Relaxed structures: InGa3Se3S

In strained InGa3Se3S, one In atom in 4 was replaced by Cd, Sn or Pb. All runs used one cell of 32 atoms, in which the atoms and the lattice normal to the strained plane relaxed.

InGa3Se3S (P3m1), under +2% of biaxial strain in the (0001) plane (on the ordered crystal's own axes), relaxed in PBE+D3(BJ):
{"group": "P3m1", "cell": {"a": 3.863, "c": 15.757}, "sites": [["Ga", "1a", 0, 0, 0.4289], ["Ga", "1a", 0, 0, 0.5846], ["Ga", "1b", "1/3", "2/3", 0.909], ["In", "1b", "1/3", "2/3", 0.0753], ["S", "1c", "2/3", "1/3", 0.6451], ["Se", "1a", 0, 0, 0.1629], ["Se", "1a", 0, 0, 0.8369], ["Se", "1c", "2/3", "1/3", 0.3572]]}

Cd substituting for In in InGa3Se3S (P3m1), under +2% of biaxial strain in the (0001) plane (on the ordered crystal's own axes), 1 in 4, spin-polarized, relaxed in PBE+D3(BJ):
{"group": "P3m1", "cell": {"a": 7.727, "c": 15.5}, "sites": [["Cd", "1a", 0, 0, 0.9244], ["Ga", "1a", 0, 0, 0.0896], ["Ga", "1b", "1/3", "2/3", 0.4149], ["Ga", "1b", "1/3", "2/3", 0.5736], ["Ga", "3d", 0.3335, 0.1667, 0.4149], ["Ga", "3d", 0.3339, 0.167, 0.5736], ["Ga", "3d", 0.5017, 0.0035, 0.091], ["In", "3d", 0.5032, 0.0064, 0.9212], ["S", "1c", "2/3", "1/3", 0.3538], ["S", "3d", 0.1667, 0.3333, 0.3537], ["Se", "1b", "1/3", "2/3", 0.1614], ["Se", "1b", "1/3", "2/3", 0.838], ["Se", "1c", "2/3", "1/3", 0.6461], ["Se", "3d", 0.1666, 0.3332, 0.6457], ["Se", "3d", 0.332, 0.166, 0.8344], ["Se", "3d", 0.3339, 0.167, 0.165]]}

Sn substituting for In in InGa3Se3S (P3m1), under +2% of biaxial strain in the (0001) plane (on the ordered crystal's own axes), 1 in 4, relaxed in PBE+D3(BJ):
{"group": "P3m1", "cell": {"a": 7.727, "c": 15.767}, "sites": [["Ga", "1a", 0, 0, 0.097], ["Ga", "1b", "1/3", "2/3", 0.4153], ["Ga", "1b", "1/3", "2/3", 0.5711], ["Ga", "3d", 0.0058, 0.5029, 0.0921], ["Ga", "3d", 0.3333, 0.1667, 0.5706], ["Ga", "3d", 0.3337, 0.1669, 0.4148], ["In", "3d", 0.0108, 0.5054, 0.9259], ["S", "1c", "2/3", "1/3", 0.3542], ["S", "3d", 0.1667, 0.3334, 0.355], ["Se", "1b", "1/3", "2/3", 0.166], ["Se", "1b", "1/3", "2/3", 0.8308], ["Se", "1c", "2/3", "1/3", 0.6432], ["Se", "3d", 0.1663, 0.3326, 0.6425], ["Se", "3d", 0.3356, 0.1678, 0.1618], ["Se", "3d", 0.3361, 0.1681, 0.8371], ["Sn", "1a", 0, 0, 0.9235]]}

Pb substituting for In in InGa3Se3S (P3m1), under +2% of biaxial strain in the (0001) plane (on the ordered crystal's own axes), 1 in 4, spin-polarized, relaxed in PBE+D3(BJ):
{"group": "P3m1", "cell": {"a": 7.727, "c": 15.878}, "sites": [["Ga", "1a", 0, 0, 0.1055], ["Ga", "1b", "1/3", "2/3", 0.4151], ["Ga", "1b", "1/3", "2/3", 0.5702], ["Ga", "3d", 0.3318, 0.1659, 0.5702], ["Ga", "3d", 0.3321, 0.166, 0.4157], ["Ga", "3d", 0.5014, 0.0028, 0.0908], ["In", "3d", 0.5021, 0.0042, 0.9246], ["Pb", "1a", 0, 0, 0.9235], ["S", "1c", "2/3", "1/3", 0.3572], ["S", "3d", 0.1666, 0.3333, 0.3548], ["Se", "1b", "1/3", "2/3", 0.1599], ["Se", "1b", "1/3", "2/3", 0.8403], ["Se", "1c", "2/3", "1/3", 0.6398], ["Se", "3d", 0.1668, 0.3337, 0.6418], ["Se", "3d", 0.3455, 0.1728, 0.1671], ["Se", "3d", 0.3465, 0.1733, 0.8312]]}
